Crystal record: FeIn3 (P42/mnm)

FeIn3 was built from RuIn3 (P-4n2) by replacing Ru by Os, then replacing Os by Fe.

r2SCAN: meta-GGA DFT (VASP), gave the structure
HSE06: hybrid DFT (VASP), at the r2SCAN geometry
PBEsol: plane-wave DFT (GPAW), relaxed for itself
PET-OMat-S: machine-learned potential, relaxed for itself

Computing times, on virtual CPUs of a shared Intel Xeon server
Method | k-points | One run
r2SCAN (VASP) | 5×5×5 | not given
PBEsol (GPAW) | 5×5×5 | 1.9 min on 8 CPUs
rSCAN (VASP) | 5×5×5 | not given
TM (VASP) | 5×5×5 | not given
HSE06 (VASP) | 3×3×3 | not given
PET-OMat-S | n/a | under 1 s on 1 CPU
PBEsol+DMFT (w2dynamics) | 6×6×6 | not given
One run is the wall time to compute the 16-atom cell from scratch, at fixed geometry with those k-points, plus any analysis of its bands, orbitals and charges, which differs between methods. DMFT's k-points and times are for primitive cells, which can have fewer atoms, and one run covers its bands and all the iterations of its loop.

The properties listed below are for a state with no moment on Fe. Optical values are for the mean permittivity over polarisations, from direct transitions, broadened by 0.1 eV or more, and lack excitons, local fields and phonons. They have a k-mesh of their own (8×8×8), which can leave them a few per cent off. The onset of absorption is not the band gap. In tests on known crystals, it was typically 23% too low in PBEsol and 8% too low in r2SCAN. In tests on known crystals, the index and extinction at 193 nm were typically 0.1 off, and at times 0.6. A method whose gap is too narrow can find absorption in a crystal that is really transparent at that wavelength.

Tetragonal, P42/mnm (No. 136), with a = 6.825 Å, c = 7.165 Å
Fe 4g (0.346, 0.654, 0)
In 4c (0, 1/2, 0), 8j (0.344, 0.344, 0.238)

Property | Method and value
Band gap (eV) | r2SCAN gives 0.37, HSE06 gives 0.55, PBEsol gives 0.16
Formation energy (eV/atom) | r2SCAN gives 0.136, PBEsol gives 0.002, PET-OMat-S gives 0.041
Volume per atom (Å³) | r2SCAN gives 20.86, PBEsol gives 20.32, PET-OMat-S gives 21.23
Onset of strong absorption (10 per μm), in eV | r2SCAN gives 0.74, PBEsol gives 0.61
Reflectance at 589 nm (%) | r2SCAN gives 51.1, PBEsol gives 52.4
Refractive index at 589 nm | r2SCAN gives 5.25, PBEsol gives 5.38
Extinction coefficient at 193 nm | r2SCAN gives 2.37, PBEsol gives 2.31
Bulk modulus (GPa) | PET-OMat-S gives 76

In r2SCAN the gap is indirect; the valence edge is mainly Fe d; the conduction edge is mainly Fe d and In p. Dynamical mean-field theory (PBEsol+DMFT in w2dynamics; U = 6.6 eV and J = 0.82 eV on Fe d) describes the paramagnet at 600 K. Such results depend on U and J. The paramagnet is a semimetal, or has a gap too narrow to survive at this temperature. It has no large unscreened d moment.

At 0 K, PET-OMat-S finds no imaginary vibration in a supercell of 64 atoms. In r2SCAN it is unstable against its elements.